Crystal record: Mg4Ag5Zn (P4/mmm)

The starting structure is a calculated one from the Alexandria database (agm003643310).

Method
Structure relaxed by r2SCAN in our DFT code. Relaxed separately: PBEsol (our DFT code) and the machine-learned potential PET-OMat-S.

Computing times, on virtual CPUs of a shared AMD EPYC server
Method | k-points | One run
r2SCAN (our DFT code) | 10×10×2 | 63 s on 1 CPU
r2SCAN (VASP) | 10×10×2 | not given
PBEsol (our DFT code) | 10×10×2 | 46 s on 1 CPU
r2SCAN+SOC (our DFT code) | 10×10×2 | 65 s on 2 CPUs
OFR2 (VASP) | 10×10×2 | not given
HSE06 (our DFT code) | 10×10×2 | 33 s on 8 CPUs
HSE12 (our DFT code) | 10×10×2 | 40 s on 8 CPUs
PET-OMat-S | n/a | under 1 s on 1 CPU
One run is the wall time to compute the 10-atom cell from scratch, at fixed geometry with those k-points, plus any analysis of its bands, orbitals and charges, which differs between methods.

The density of states is a broadened average over interpolated bands, and can be 20% or more from the value at the Fermi level itself.

Structure
The crystal is tetragonal (P4/mmm). Its primitive cell in extended XYZ format, in Å:
10
Lattice="3.2843 0 0 0 3.2843 0 0 0 16.1945" pbc="T T T"
Mg 0 0 1.661
Mg 0 0 14.533
Mg 0 0 4.972
Mg 0 0 11.223
Zn 0 0 8.097
Ag 1.642 1.642 0
Ag 1.642 1.642 3.322
Ag 1.642 1.642 12.872
Ag 1.642 1.642 6.63
Ag 1.642 1.642 9.564

Properties
Property | r2SCAN | PBEsol | PET-OMat-S
Formation energy (eV/atom) | −0.177 | −0.216 | −0.214
Volume per atom (Å³) | 17.47 | 17.13 | 18.02
Bulk modulus (GPa) | n/a | 79 | 66
Density of states at E_F (states/eV per atom) | 0.25 | 0.26 | n/a
Highest phonon at Γ (cm⁻¹) | n/a | 249 | 232

It has no band gap in r2SCAN. It has none in HSE06 or HSE12 either.

Stability
At 0 K, PBEsol finds no imaginary vibration at the zone centre.